Trigonal RbAu3NI from first principles

RbAu3NI was derived from CsAu3NI (P3m1; itself made from CsCu3S2 by substitution) by replacing Cs by Rb.

How was it computed?
Structure relaxed by PBEsol in the program VASP. Relaxed separately: the machine-learned potential PET-OMAD-S.

Computing times, on virtual CPUs of a shared server
Method | k-points | One run
PBEsol (VASP) | 8×8×6 | 3.3 min on 1 CPU
PET-OMAD-S | n/a | under 1 s on 1 CPU
One run is the wall time to compute the 6-atom cell from scratch, at fixed geometry with those k-points, plus any analysis of its bands, orbitals and charges, which differs between methods.

A machine-learned potential finds that this structure, once disturbed, distorts and gains at least 35 meV per atom. The density of states is a broadened average over interpolated bands, and can be 20% or more from the value at the Fermi level itself. The orbitals' densities at the program's own Fermi level add up to more than the PBEsol density of states. Two such values in three are over 10% too low, and some by half. The formation energy's elemental references include the I2 molecule.

Where are the atoms?
The crystal is trigonal, P3m1 (No. 156), with a = 5.684 Å, c = 6.076 Å. Its sites are N 1b (1/3, 2/3, 0.754); I 1a (0, 0, 0.321); Rb 1c (2/3, 1/3, 0.580); Au 3d (0.1645, 0.3290, 0.948).

What does the calculation predict?
Formation energy (eV/atom): PBEsol gives 0.109, PET-OMAD-S gives 0.127
Volume per atom (Å³): PBEsol gives 28.33, PET-OMAD-S gives 28.92
Bulk modulus (GPa): PET-OMAD-S gives 20
Density of states at E_F (states/eV per atom): PBEsol gives 0.04

It has no band gap in PBEsol.

What is known of its stability?
At 0 K, PET-OMAD-S finds no imaginary vibration in a supercell of 48 atoms. In PBEsol it is unstable against its elements.